Relaxed structures: TiSn2NbS8

In TiSn2NbS8, every S atom was replaced by Se or Te. Each began in the structure of TiSn2NbS8, and the atoms and the lattice relaxed within its symmetry.

TiSn2NbS8 (P3m1), relaxed in r2SCAN+D3(BJ) (our DFT code):
{"group": "P3m1", "cell": {"a": 3.532, "c": 23.483}, "sites": [["Nb", "1a", 0, 0, 0.4953], ["S", "1b", "1/3", "2/3", 0.0693], ["S", "1b", "1/3", "2/3", 0.3115], ["S", "1b", "1/3", "2/3", 0.5573], ["S", "1b", "1/3", "2/3", 0.8098], ["S", "1c", "2/3", "1/3", 0.1962], ["S", "1c", "2/3", "1/3", 0.4334], ["S", "1c", "2/3", "1/3", 0.6815], ["S", "1c", "2/3", "1/3", 0.941], ["Sn", "1a", 0, 0, 0.0052], ["Sn", "1a", 0, 0, 0.7457], ["Ti", "1a", 0, 0, 0.2537]]}

TiSn2NbS8 (P3m1), relaxed in rVV10 (our DFT code):
{"group": "P3m1", "cell": {"a": 3.59, "c": 23.364}, "sites": [["Nb", "1a", 0, 0, 0.4958], ["S", "1b", "1/3", "2/3", 0.0707], ["S", "1b", "1/3", "2/3", 0.3117], ["S", "1b", "1/3", "2/3", 0.5587], ["S", "1b", "1/3", "2/3", 0.8119], ["S", "1c", "2/3", "1/3", 0.195], ["S", "1c", "2/3", "1/3", 0.4329], ["S", "1c", "2/3", "1/3", 0.6801], ["S", "1c", "2/3", "1/3", 0.939], ["Sn", "1a", 0, 0, 0.0049], ["Sn", "1a", 0, 0, 0.7461], ["Ti", "1a", 0, 0, 0.2532]]}

TiSn2NbS8 (P3m1), relaxed in LDA (VASP):
{"group": "P3m1", "cell": {"a": 3.486, "c": 22.637}, "sites": [["Nb", "1a", 0, 0, 0.495], ["S", "1b", "1/3", "2/3", 0.0739], ["S", "1b", "1/3", "2/3", 0.314], ["S", "1b", "1/3", "2/3", 0.5601], ["S", "1b", "1/3", "2/3", 0.8119], ["S", "1c", "2/3", "1/3", 0.1945], ["S", "1c", "2/3", "1/3", 0.4299], ["S", "1c", "2/3", "1/3", 0.6768], ["S", "1c", "2/3", "1/3", 0.939], ["Sn", "1a", 0, 0, 0.0065], ["Sn", "1a", 0, 0, 0.7444], ["Ti", "1a", 0, 0, 0.254]]}

TiSn2NbS8 (P3m1), relaxed in BEEF-vdW (VASP):
{"group": "P3m1", "cell": {"a": 3.573, "c": 25.297}, "sites": [["Nb", "1a", 0, 0, 0.4955], ["S", "1b", "1/3", "2/3", 0.0648], ["S", "1b", "1/3", "2/3", 0.3073], ["S", "1b", "1/3", "2/3", 0.5532], ["S", "1b", "1/3", "2/3", 0.8066], ["S", "1c", "2/3", "1/3", 0.2], ["S", "1c", "2/3", "1/3", 0.4379], ["S", "1c", "2/3", "1/3", 0.686], ["S", "1c", "2/3", "1/3", 0.9443], ["Sn", "1a", 0, 0, 0.0046], ["Sn", "1a", 0, 0, 0.7463], ["Ti", "1a", 0, 0, 0.2536]]}

TiSn2NbS8 (P3m1), relaxed in HSE06+D3(BJ) (our DFT code):
{"group": "P3m1", "cell": {"a": 3.482, "c": 22.68}, "sites": [["Nb", "1a", 0, 0, 0.4956], ["S", "1b", "1/3", "2/3", 0.0712], ["S", "1b", "1/3", "2/3", 0.3138], ["S", "1b", "1/3", "2/3", 0.5599], ["S", "1b", "1/3", "2/3", 0.8117], ["S", "1c", "2/3", "1/3", 0.1944], ["S", "1c", "2/3", "1/3", 0.4312], ["S", "1c", "2/3", "1/3", 0.6791], ["S", "1c", "2/3", "1/3", 0.9387], ["Sn", "1a", 0, 0, 0.005], ["Sn", "1a", 0, 0, 0.7454], ["Ti", "1a", 0, 0, 0.2541]]}

TiSn2NbS8 (P3m1), relaxed in optB88-vdW (CP2K):
{"group": "P3m1", "cell": {"a": 3.586, "c": 23.304}, "sites": [["Nb", "1a", 0, 0, 0.4958], ["S", "1b", "1/3", "2/3", 0.071], ["S", "1b", "1/3", "2/3", 0.3113], ["S", "1b", "1/3", "2/3", 0.5588], ["S", "1b", "1/3", "2/3", 0.8123], ["S", "1c", "2/3", "1/3", 0.1951], ["S", "1c", "2/3", "1/3", 0.4329], ["S", "1c", "2/3", "1/3", 0.6799], ["S", "1c", "2/3", "1/3", 0.9386], ["Sn", "1a", 0, 0, 0.0049], ["Sn", "1a", 0, 0, 0.7462], ["Ti", "1a", 0, 0, 0.2531]]}

TiSn2NbSe8 (P3m1), relaxed in rVV10 (our DFT code):
{"group": "P3m1", "cell": {"a": 3.752, "c": 24.571}, "sites": [["Nb", "1a", 0, 0, 0.4961], ["Se", "1b", "1/3", "2/3", 0.0723], ["Se", "1b", "1/3", "2/3", 0.3134], ["Se", "1b", "1/3", "2/3", 0.5606], ["Se", "1b", "1/3", "2/3", 0.814], ["Se", "1c", "2/3", "1/3", 0.193], ["Se", "1c", "2/3", "1/3", 0.4317], ["Se", "1c", "2/3", "1/3", 0.6783], ["Se", "1c", "2/3", "1/3", 0.9367], ["Sn", "1a", 0, 0, 0.0046], ["Sn", "1a", 0, 0, 0.7463], ["Ti", "1a", 0, 0, 0.253]]}

TiSn2NbSe8 (P3m1), relaxed in LDA (VASP):
{"group": "P3m1", "cell": {"a": 3.63, "c": 23.686}, "sites": [["Nb", "1a", 0, 0, 0.4954], ["Se", "1b", "1/3", "2/3", 0.0755], ["Se", "1b", "1/3", "2/3", 0.3156], ["Se", "1b", "1/3", "2/3", 0.562], ["Se", "1b", "1/3", "2/3", 0.8141], ["Se", "1c", "2/3", "1/3", 0.1921], ["Se", "1c", "2/3", "1/3", 0.4288], ["Se", "1c", "2/3", "1/3", 0.6753], ["Se", "1c", "2/3", "1/3", 0.9367], ["Sn", "1a", 0, 0, 0.0061], ["Sn", "1a", 0, 0, 0.7448], ["Ti", "1a", 0, 0, 0.2536]]}

TiSn2NbSe8 (P3m1), relaxed in BEEF-vdW (VASP):
{"group": "P3m1", "cell": {"a": 3.735, "c": 26.593}, "sites": [["Nb", "1a", 0, 0, 0.4953], ["Se", "1b", "1/3", "2/3", 0.0672], ["Se", "1b", "1/3", "2/3", 0.3112], ["Se", "1b", "1/3", "2/3", 0.5545], ["Se", "1b", "1/3", "2/3", 0.806], ["Se", "1c", "2/3", "1/3", 0.2001], ["Se", "1c", "2/3", "1/3", 0.4362], ["Se", "1c", "2/3", "1/3", 0.6817], ["Se", "1c", "2/3", "1/3", 0.943], ["Sn", "1a", 0, 0, 0.0052], ["Sn", "1a", 0, 0, 0.7439], ["Ti", "1a", 0, 0, 0.2556]]}

TiSn2NbSe8 (P3m1), relaxed in HSE06+D3(BJ) (our DFT code):
{"group": "P3m1", "cell": {"a": 3.62, "c": 23.74}, "sites": [["Nb", "1a", 0, 0, 0.496], ["Se", "1b", "1/3", "2/3", 0.0729], ["Se", "1b", "1/3", "2/3", 0.3157], ["Se", "1b", "1/3", "2/3", 0.5621], ["Se", "1b", "1/3", "2/3", 0.8135], ["Se", "1c", "2/3", "1/3", 0.1922], ["Se", "1c", "2/3", "1/3", 0.43], ["Se", "1c", "2/3", "1/3", 0.677], ["Se", "1c", "2/3", "1/3", 0.9365], ["Sn", "1a", 0, 0, 0.0048], ["Sn", "1a", 0, 0, 0.7453], ["Ti", "1a", 0, 0, 0.2539]]}

TiSn2NbSe8 (P3m1), relaxed in optB88-vdW (CP2K):
{"group": "P3m1", "cell": {"a": 3.752, "c": 24.865}, "sites": [["Nb", "1a", 0, 0, 0.496], ["Se", "1b", "1/3", "2/3", 0.0715], ["Se", "1b", "1/3", "2/3", 0.3125], ["Se", "1b", "1/3", "2/3", 0.5594], ["Se", "1b", "1/3", "2/3", 0.8127], ["Se", "1c", "2/3", "1/3", 0.1943], ["Se", "1c", "2/3", "1/3", 0.4326], ["Se", "1c", "2/3", "1/3", 0.679], ["Se", "1c", "2/3", "1/3", 0.9379], ["Sn", "1a", 0, 0, 0.0048], ["Sn", "1a", 0, 0, 0.746], ["Ti", "1a", 0, 0, 0.2533]]}

TiSn2NbTe8 (P3m1), relaxed in rVV10 (our DFT code):
{"group": "P3m1", "cell": {"a": 3.983, "c": 26.646}, "sites": [["Nb", "1a", 0, 0, 0.4961], ["Sn", "1a", 0, 0, 0.0021], ["Sn", "1a", 0, 0, 0.7481], ["Te", "1b", "1/3", "2/3", 0.0738], ["Te", "1b", "1/3", "2/3", 0.3156], ["Te", "1b", "1/3", "2/3", 0.5615], ["Te", "1b", "1/3", "2/3", 0.8219], ["Te", "1c", "2/3", "1/3", 0.1917], ["Te", "1c", "2/3", "1/3", 0.4308], ["Te", "1c", "2/3", "1/3", 0.6762], ["Te", "1c", "2/3", "1/3", 0.9286], ["Ti", "1a", 0, 0, 0.2535]]}

TiSn2NbTe8 (P3m1), relaxed in LDA (VASP):
{"group": "P3m1", "cell": {"a": 3.827, "c": 25.692}, "sites": [["Nb", "1a", 0, 0, 0.4959], ["Sn", "1a", 0, 0, 0.0021], ["Sn", "1a", 0, 0, 0.7482], ["Te", "1b", "1/3", "2/3", 0.076], ["Te", "1b", "1/3", "2/3", 0.3176], ["Te", "1b", "1/3", "2/3", 0.5635], ["Te", "1b", "1/3", "2/3", 0.8249], ["Te", "1c", "2/3", "1/3", 0.1901], ["Te", "1c", "2/3", "1/3", 0.4282], ["Te", "1c", "2/3", "1/3", 0.674], ["Te", "1c", "2/3", "1/3", 0.9258], ["Ti", "1a", 0, 0, 0.2536]]}

TiSn2NbTe8 (P3m1), relaxed in BEEF-vdW (VASP):
{"group": "P3m1", "cell": {"a": 3.958, "c": 27.877}, "sites": [["Nb", "1a", 0, 0, 0.4956], ["Sn", "1a", 0, 0, 0.0025], ["Sn", "1a", 0, 0, 0.7475], ["Te", "1b", "1/3", "2/3", 0.0704], ["Te", "1b", "1/3", "2/3", 0.3139], ["Te", "1b", "1/3", "2/3", 0.5582], ["Te", "1b", "1/3", "2/3", 0.8159], ["Te", "1c", "2/3", "1/3", 0.1948], ["Te", "1c", "2/3", "1/3", 0.4334], ["Te", "1c", "2/3", "1/3", 0.6793], ["Te", "1c", "2/3", "1/3", 0.9343], ["Ti", "1a", 0, 0, 0.2542]]}

TiSn2NbTe8 (P3m1), relaxed in HSE06+D3(BJ) (our DFT code):
{"group": "P3m1", "cell": {"a": 3.834, "c": 25.22}, "sites": [["Nb", "1a", 0, 0, 0.4969], ["Sn", "1a", 0, 0, 0.003], ["Sn", "1a", 0, 0, 0.7462], ["Te", "1b", "1/3", "2/3", 0.0754], ["Te", "1b", "1/3", "2/3", 0.3187], ["Te", "1b", "1/3", "2/3", 0.565], ["Te", "1b", "1/3", "2/3", 0.82], ["Te", "1c", "2/3", "1/3", 0.1895], ["Te", "1c", "2/3", "1/3", 0.4287], ["Te", "1c", "2/3", "1/3", 0.6735], ["Te", "1c", "2/3", "1/3", 0.9292], ["Ti", "1a", 0, 0, 0.2537]]}

TiSn2NbTe8 (P3m1), relaxed in optB88-vdW (CP2K):
{"group": "P3m1", "cell": {"a": 4.014, "c": 27.006}, "sites": [["Nb", "1a", 0, 0, 0.4956], ["Sn", "1a", 0, 0, 0.0036], ["Sn", "1a", 0, 0, 0.747], ["Te", "1b", "1/3", "2/3", 0.0727], ["Te", "1b", "1/3", "2/3", 0.314], ["Te", "1b", "1/3", "2/3", 0.5595], ["Te", "1b", "1/3", "2/3", 0.8169], ["Te", "1c", "2/3", "1/3", 0.1936], ["Te", "1c", "2/3", "1/3", 0.4319], ["Te", "1c", "2/3", "1/3", 0.6777], ["Te", "1c", "2/3", "1/3", 0.9338], ["Ti", "1a", 0, 0, 0.2536]]}

TiSn2NbSe8 (P3m1), held on the lattice of TiSn2NbS8, relaxed in r2SCAN+D3(BJ) (our DFT code):
{"group": "P3m1", "cell": {"a": 3.532, "c": 23.483}, "sites": [["Nb", "1a", 0, 0, 0.496], ["Se", "1b", "1/3", "2/3", 0.0746], ["Se", "1b", "1/3", "2/3", 0.3167], ["Se", "1b", "1/3", "2/3", 0.5644], ["Se", "1b", "1/3", "2/3", 0.817], ["Se", "1c", "2/3", "1/3", 0.189], ["Se", "1c", "2/3", "1/3", 0.4278], ["Se", "1c", "2/3", "1/3", 0.6764], ["Se", "1c", "2/3", "1/3", 0.9342], ["Sn", "1a", 0, 0, 0.0045], ["Sn", "1a", 0, 0, 0.7468], ["Ti", "1a", 0, 0, 0.2527]]}

TiSn2NbSe8 (P3m1), held on the lattice of TiSn2NbS8, relaxed in rVV10 (our DFT code):
{"group": "P3m1", "cell": {"a": 3.59, "c": 23.363}, "sites": [["Nb", "1a", 0, 0, 0.4962], ["Se", "1b", "1/3", "2/3", 0.0767], ["Se", "1b", "1/3", "2/3", 0.3172], ["Se", "1b", "1/3", "2/3", 0.5657], ["Se", "1b", "1/3", "2/3", 0.8196], ["Se", "1c", "2/3", "1/3", 0.1877], ["Se", "1c", "2/3", "1/3", 0.4267], ["Se", "1c", "2/3", "1/3", 0.6746], ["Se", "1c", "2/3", "1/3", 0.9318], ["Sn", "1a", 0, 0, 0.0044], ["Sn", "1a", 0, 0, 0.7471], ["Ti", "1a", 0, 0, 0.2523]]}

TiSn2NbSe8 (P3m1), held on the lattice of TiSn2NbS8, relaxed in LDA (VASP):
{"group": "P3m1", "cell": {"a": 3.486, "c": 22.646}, "sites": [["Nb", "1a", 0, 0, 0.4959], ["Se", "1b", "1/3", "2/3", 0.0791], ["Se", "1b", "1/3", "2/3", 0.3189], ["Se", "1b", "1/3", "2/3", 0.5672], ["Se", "1b", "1/3", "2/3", 0.8206], ["Se", "1c", "2/3", "1/3", 0.1868], ["Se", "1c", "2/3", "1/3", 0.4244], ["Se", "1c", "2/3", "1/3", 0.6721], ["Se", "1c", "2/3", "1/3", 0.9308], ["Sn", "1a", 0, 0, 0.0052], ["Sn", "1a", 0, 0, 0.7464], ["Ti", "1a", 0, 0, 0.2526]]}

TiSn2NbSe8 (P3m1), held on the lattice of TiSn2NbS8, relaxed in BEEF-vdW (VASP):
{"group": "P3m1", "cell": {"a": 3.573, "c": 25.292}, "sites": [["Nb", "1a", 0, 0, 0.4959], ["Se", "1b", "1/3", "2/3", 0.0717], ["Se", "1b", "1/3", "2/3", 0.3141], ["Se", "1b", "1/3", "2/3", 0.5606], ["Se", "1b", "1/3", "2/3", 0.8134], ["Se", "1c", "2/3", "1/3", 0.1927], ["Se", "1c", "2/3", "1/3", 0.4313], ["Se", "1c", "2/3", "1/3", 0.6791], ["Se", "1c", "2/3", "1/3", 0.9373], ["Sn", "1a", 0, 0, 0.0045], ["Sn", "1a", 0, 0, 0.7463], ["Ti", "1a", 0, 0, 0.2533]]}

TiSn2NbSe8 (P3m1), held on the lattice of TiSn2NbS8, relaxed in HSE06+D3(BJ) (our DFT code):
{"group": "P3m1", "cell": {"a": 3.483, "c": 22.694}, "sites": [["Nb", "1a", 0, 0, 0.4962], ["Se", "1b", "1/3", "2/3", 0.0767], ["Se", "1b", "1/3", "2/3", 0.3189], ["Se", "1b", "1/3", "2/3", 0.5667], ["Se", "1b", "1/3", "2/3", 0.8188], ["Se", "1c", "2/3", "1/3", 0.1875], ["Se", "1c", "2/3", "1/3", 0.4257], ["Se", "1c", "2/3", "1/3", 0.6737], ["Se", "1c", "2/3", "1/3", 0.9319], ["Sn", "1a", 0, 0, 0.0044], ["Sn", "1a", 0, 0, 0.7463], ["Ti", "1a", 0, 0, 0.2531]]}

TiSn2NbSe8 (P3m1), held on the lattice of TiSn2NbS8, relaxed in optB88-vdW (CP2K):
{"group": "P3m1", "cell": {"a": 3.587, "c": 23.309}, "sites": [["Nb", "1a", 0, 0, 0.4962], ["Se", "1b", "1/3", "2/3", 0.0765], ["Se", "1b", "1/3", "2/3", 0.3169], ["Se", "1b", "1/3", "2/3", 0.5656], ["Se", "1b", "1/3", "2/3", 0.8191], ["Se", "1c", "2/3", "1/3", 0.1881], ["Se", "1c", "2/3", "1/3", 0.4269], ["Se", "1c", "2/3", "1/3", 0.6748], ["Se", "1c", "2/3", "1/3", 0.9322], ["Sn", "1a", 0, 0, 0.0045], ["Sn", "1a", 0, 0, 0.747], ["Ti", "1a", 0, 0, 0.2523]]}
